Relaxed structures: Nb2CN

The C and N atoms of Nb2CN were arranged in different patterns on the sites that they share. All patterns used one cell of 12 atoms with 6 of these sites, and the atoms and the lattice relaxed.

Nb2CN (Amm2), relaxed in PBEsol (VASP):
{"group": "Amm2", "cell": {"a": 4.416, "b": 4.412, "c": 13.248}, "sites": [["C", "2a", 0, 0, 0.6668], ["C", "2a", 0, 0, 0.9994], ["C", "2b", 0.5, 0, 0.5007], ["N", "2a", 0, 0, 0.3344], ["N", "2b", 0.5, 0, 0.1659], ["N", "2b", 0.5, 0, 0.8328], ["Nb", "2a", 0, 0, 0.1652], ["Nb", "2a", 0, 0, 0.5034], ["Nb", "2a", 0, 0, 0.832], ["Nb", "2b", 0.5, 0, 0.3374], ["Nb", "2b", 0.5, 0, 0.6637], ["Nb", "2b", 0.5, 0, 0.9984]]}

Nb2CN (Amm2), relaxed in PBE (SIESTA):
{"group": "Amm2", "cell": {"a": 4.462, "b": 4.46, "c": 13.418}, "sites": [["C", "2a", 0, 0, 0.6672], ["C", "2a", 0, 0, 0.9986], ["C", "2b", 0.5, 0, 0.5012], ["N", "2a", 0, 0, 0.334], ["N", "2b", 0.5, 0, 0.167], ["N", "2b", 0.5, 0, 0.8322], ["Nb", "2a", 0, 0, 0.1636], ["Nb", "2a", 0, 0, 0.5042], ["Nb", "2a", 0, 0, 0.8316], ["Nb", "2b", 0.5, 0, 0.34], ["Nb", "2b", 0.5, 0, 0.6623], ["Nb", "2b", 0.5, 0, 0.9981]]}

Nb2CN (Cmmm), P4/mmm order, relaxed in PBEsol (VASP):
{"group": "Cmmm", "cell": {"a": 4.404, "b": 4.414, "c": 4.421}, "sites": [["C", "2b", 0, 0.5, 0], ["N", "2d", 0, 0, 0.5], ["Nb", "2a", 0, 0, 0], ["Nb", "2c", 0, 0.5, 0.5]]}

Nb2CN (Cmmm), P4/mmm order, relaxed in PBE (SIESTA):
{"group": "Cmmm", "cell": {"a": 4.453, "b": 4.461, "c": 4.469}, "sites": [["C", "2b", 0, 0.5, 0], ["N", "2d", 0, 0, 0.5], ["Nb", "2a", 0, 0, 0], ["Nb", "2c", 0, 0.5, 0.5]]}

Nb2CN (Cmmm), Cmmm order, relaxed in PBEsol (VASP):
{"group": "Cmmm", "cell": {"a": 4.409, "b": 13.278, "c": 4.413}, "sites": [["C", "2d", 0, 0, 0.5], ["C", "4i", 0, 0.1657, 0], ["N", "2b", 0, 0.5, 0], ["N", "4j", 0, 0.3324, 0.5], ["Nb", "2a", 0, 0, 0], ["Nb", "2c", 0, 0.5, 0.5], ["Nb", "4i", 0, 0.3296, 0], ["Nb", "4j", 0, 0.161, 0.5]]}

Nb2CN (Cmmm), Cmmm order, relaxed in PBE (SIESTA):
{"group": "Cmmm", "cell": {"a": 4.455, "b": 13.452, "c": 4.458}, "sites": [["C", "2d", 0, 0, 0.5], ["C", "4i", 0, 0.1655, 0], ["N", "2b", 0, 0.5, 0], ["N", "4j", 0, 0.3322, 0.5], ["Nb", "2a", 0, 0, 0], ["Nb", "2c", 0, 0.5, 0.5], ["Nb", "4i", 0, 0.3285, 0], ["Nb", "4j", 0, 0.1596, 0.5]]}
